Computed properties of Y3CuO6 (P-1)

The starting structure is a calculated one from the Open Quantum Materials Database.

Structure relaxed by r2SCAN in our DFT code. Also run on that structure: the hybrid HSE06 (our DFT code). Relaxed separately: PBEsol (VASP) and the machine-learned potential MACE-MPA-0.

Computing times, on virtual CPUs of a shared AMD EPYC server
Method | k-points | One run
r2SCAN (our DFT code) | 8×5×4 | 66 s on 1 CPU
r2SCAN (GPAW) | 8×5×4 | not given
PBEsol (VASP) | 8×5×4 | not given
r2SCAN+D3(BJ)-ATM (our DFT code) | 8×5×4 | 40 s on 1 CPU
MGGAC (VASP) | 8×5×4 | not given
B3LYP (our DFT code) | 4×3×2 | 39 s on 1 CPU
HSE06 (our DFT code) | 4×3×2 | 38 s on 1 CPU
MACE-MPA-0 | n/a | under 1 s on 1 CPU
One run is the wall time to compute the 10-atom cell from scratch, at fixed geometry with those k-points, plus any analysis of its bands, orbitals and charges, which differs between methods.

data_Y3CuO6
_symmetry_space_group_name_H-M 'P-1'
_symmetry_Int_Tables_number 2
_cell_length_a 3.579
_cell_length_b 5.393
_cell_length_c 6.826
_cell_angle_alpha 91.11
_cell_angle_beta 102.28
_cell_angle_gamma 91.52
loop_
_atom_site_label
_atom_site_fract_x
_atom_site_fract_y
_atom_site_fract_z
O1 0.1236 0.8049 0.3019
O2 0.1499 0.2905 0.388
O3 0.5202 0.2572 0.0212
Cu1 0 0 0.5
Y1 0 0 0
Y2 0.6092 0.532 0.27

Cu has 4 O at 1.83 to 1.87 Å.

At 0 K, MACE-MPA-0 finds it unstable, with imaginary vibration in a supercell of 80 atoms (down to 39i cm⁻¹).

Property | r2SCAN | HSE06 | PBEsol | MACE-MPA-0
Band gap (eV) | 1.13 | 2.26 | 0.77 | n/a
Formation energy (eV/atom) | −3.081 | n/a | −2.918 | −2.930
Volume per atom (Å³) | 12.86 | n/a | 12.65 | 13.36
Bulk modulus (GPa) | n/a | n/a | n/a | 143
Harmonic-mean electron mass (m_e) | 2.018 | n/a | 2.168 | n/a

In r2SCAN the gap is indirect; the valence edge is mainly O p; the conduction edge is mainly O p and Cu d.